Relaxed structures: SrCuInSe3

One point defect at a time was put into SrCuInSe3: Cu vacancy; In vacancy. The perfect cell has 24 atoms. Its lattice was held, and the atoms relaxed.

A neutral Cu vacancy in SrCuInSe3 (P21/m), 24-atom cell, spin-polarized, relaxed in r2SCAN:
23
Lattice="0 -8.1621 0 8.4664 0 -0.0259 -2.0831 4.0811 8.5698" pbc="T T T"
Se 7.228 -7.149 1.154
Se 7.228 -3.054 1.154
In 5.28 -5.101 1.29
In 5.314 -1.02 1.257
Se 3.362 -7.139 1.353
Se 3.362 -3.064 1.353
Sr 1.057 -1.02 2.029
Sr 0.977 -5.101 2.129
Cu 7.055 -3.103 3.704
Cu 7.055 1.062 3.704
Se 5.71 -5.101 3.974
Se 5.632 -1.02 3.992
Se 0.845 -2.995 4.515
Se 0.845 0.955 4.515
Cu -0.541 -1.02 4.866
Sr 5.337 -3.074 6.496
Sr 5.337 1.033 6.496
Se 2.995 3.061 7.143
In 0.986 -3.106 7.22
Se 2.976 -1.02 7.176
In 0.986 1.065 7.22
Se -0.893 -1.02 7.399
Se -0.892 3.061 7.462

A neutral Cu vacancy in SrCuInSe3 (P21/m), 24-atom cell, spin-polarized, relaxed in PBEsol:
23
Lattice="0 -8.0838 0 8.3821 0 0.0166 -2.0196 4.0419 8.4739" pbc="T T T"
Se 7.16 -7.083 1.161
Se 7.16 -3.022 1.161
In 5.214 -5.052 1.304
In 5.242 -1.01 1.262
Se 3.305 -7.069 1.378
Se 3.305 -3.036 1.378
Sr 1.016 -1.01 2.034
Sr 0.926 -5.052 2.125
Cu 7.031 -3.056 3.668
Cu 7.031 1.035 3.668
Se 5.725 -5.052 3.968
Se 5.608 -1.01 3.983
Se 0.879 -2.969 4.47
Se 0.879 0.948 4.47
Cu -0.515 -1.01 4.862
Sr 5.343 -3.043 6.438
Sr 5.343 1.022 6.438
Se 2.992 -1.01 7.104
Se 3.017 3.031 7.065
In 1.016 -3.077 7.162
In 1.016 1.056 7.162
Se -0.863 -1.01 7.343
Se -0.865 3.031 7.406

A neutral Cu vacancy in SrCuInSe3 (P21/m), 24-atom cell, spin-polarized, relaxed in r2SCAN+D3(BJ):
23
Lattice="0 -8.1105 0 8.3702 0 -0.0246 -2.0583 4.0552 8.5241" pbc="T T T"
Se 7.161 -7.1 1.138
Se 7.161 -3.038 1.138
In 5.261 -1.014 1.248
In 5.228 -5.069 1.281
Se 3.323 -7.095 1.357
Se 3.323 -3.043 1.357
Sr 1.049 -1.014 2.03
Sr 0.982 -5.069 2.129
Cu 6.978 -3.085 3.682
Cu 6.978 1.057 3.682
Se 5.626 -5.069 3.959
Se 5.553 -1.014 3.971
Se 0.861 -2.983 4.492
Se 0.861 0.956 4.492
Cu -0.528 -1.014 4.853
Sr 5.264 -3.053 6.445
Sr 5.264 1.025 6.445
Se 2.94 -1.014 7.128
Se 2.962 3.041 7.097
In 0.967 -3.087 7.185
In 0.967 1.059 7.185
Se -0.898 -1.014 7.372
Se -0.9 3.041 7.426

A neutral In vacancy in SrCuInSe3 (P21/m), 24-atom cell, relaxed in r2SCAN:
23
Lattice="0 -8.1621 0 8.4664 0 -0.0259 -2.0831 4.0811 8.5698" pbc="T T T"
Se 7.296 -7.221 1.151
Se 7.296 -2.981 1.151
In 5.317 -1.02 1.232
Se 3.42 -7.163 1.461
Se 3.42 -3.04 1.461
Sr 1.057 -5.101 1.972
Sr 1.122 -1.02 1.998
Cu 6.888 -3.13 3.511
Cu 6.888 1.09 3.511
Se 5.615 -1.02 4.046
Se 5.656 -5.101 4.072
Se 0.684 -3.065 4.549
Se 0.684 1.024 4.549
Cu -0.611 -1.02 4.885
Cu -0.6 -5.101 4.973
Sr 5.317 -3.054 6.615
Sr 5.317 1.014 6.615
Se 2.926 -1.02 6.798
Se 2.973 3.061 7.071
In 1.15 -2.981 7.419
Se -0.866 -1.02 7.392
In 1.15 0.941 7.419
Se -0.81 3.061 7.385

A neutral In vacancy in SrCuInSe3 (P21/m), 24-atom cell, relaxed in PBEsol:
23
Lattice="0 -8.0838 0 8.3821 0 0.0166 -2.0196 4.0419 8.4739" pbc="T T T"
Se 7.232 -7.146 1.161
Se 7.232 -2.959 1.161
In 5.258 -1.01 1.235
Se 3.392 -7.068 1.493
Se 3.392 -3.036 1.493
Sr 1.013 -5.052 1.987
Sr 1.11 -1.01 2.006
Cu 6.856 -3.079 3.517
Cu 6.856 1.058 3.517
Se 5.59 -5.052 3.989
Se 5.555 -1.01 4.028
Se 0.706 -3.042 4.534
Se 0.706 1.021 4.534
Cu -0.597 -1.01 4.849
Cu -0.622 -5.052 4.933
Sr 5.334 -3.033 6.542
Sr 5.334 1.012 6.542
Se 2.96 -1.01 6.684
Se 3 3.031 6.993
Se -0.833 -1.01 7.329
Se -0.763 3.031 7.335
In 1.188 -2.946 7.359
In 1.188 0.925 7.359

A neutral In vacancy in SrCuInSe3 (P21/m), 24-atom cell, relaxed in r2SCAN+D3(BJ):
23
Lattice="0 -8.1105 0 8.3702 0 -0.0246 -2.0583 4.0552 8.5241" pbc="T T T"
Se 7.222 -7.161 1.13
Se 7.222 -2.977 1.13
In 5.274 -1.014 1.216
Se 3.398 -7.107 1.473
Se 3.398 -3.031 1.473
Sr 1.058 -5.069 1.984
Sr 1.119 -1.014 2.007
Cu 6.809 -3.107 3.484
Cu 6.809 1.08 3.484
Se 5.558 -5.069 4.015
Se 5.53 -1.014 4.022
Se 0.692 -3.05 4.534
Se 0.692 1.023 4.534
Cu -0.602 -1.014 4.864
Cu -0.615 -5.069 4.952
Sr 5.253 -3.036 6.555
Sr 5.253 1.009 6.555
Se 2.904 -1.014 6.77
Se 2.938 3.041 7.015
In 1.131 -2.962 7.392
Se -0.869 -1.014 7.365
In 1.131 0.934 7.392
Se -0.814 3.041 7.361
